TaNb3O8 (C2/m)

The starting structure is that of NbO2 (P4_2/mnm), with 1/4 of the Nb replaced by Ta in one ordered arrangement.

Quantum ESPRESSO relaxed the cell in PBEsol, with GBRV 1.5 ultrasoft PBEsol pseudopotentials, cutoffs of 50 Ry for the orbitals and 400 Ry for the density, and Gaussian smearing of 0.1 eV. A copy was also relaxed with the machine-learned potential MACE-MPA-0.

Computing times, on virtual CPUs of a shared server
Method | k-points | One run
PBEsol (Quantum ESPRESSO) | 6×6×6 | 3.4 min on 8 CPUs
r2SCAN (VASP) | 6×6×6 | not given
MACE-MPA-0 | n/a | 1.1 s on 1 CPU
One run is the wall time to compute the 12-atom cell from scratch, at fixed geometry with those k-points, plus any analysis of its bands, orbitals and charges, which differs between methods.

A machine-learned potential finds that this structure, once disturbed, distorts and gains at least 22 meV per atom. The density of states is a broadened average over interpolated bands, and can be 20% or more from the value at the Fermi level itself.

Monoclinic, C2/m (No. 12), with a = 9.859 Å, b = 5.763 Å, c = 4.925 Å, β = 90.0°
O 4i (0.356, 0, 0.288), 8j (0.105, 0.247, 0.211), 4i (0.144, 0, 0.714)
Nb 4f (1/4, 1/4, 1/2), 2b (0, 1/2, 0)
Ta 2a (0, 0, 0)

Method | Formation energy (eV/atom) | Volume per atom (Å³) | Bulk modulus (GPa) | Density of states within 0.4 eV of E_F (states/eV per atom)
PBEsol | −2.635 | 11.66 | n/a | 0.45
MACE-MPA-0 | −2.646 | 12.18 | 229 | n/a

It has no band gap in PBEsol, and the states at the Fermi level are mainly Nb d.

At 0 K, MACE-MPA-0 finds it unstable, with imaginary vibration at the zone centre (down to 166i cm⁻¹).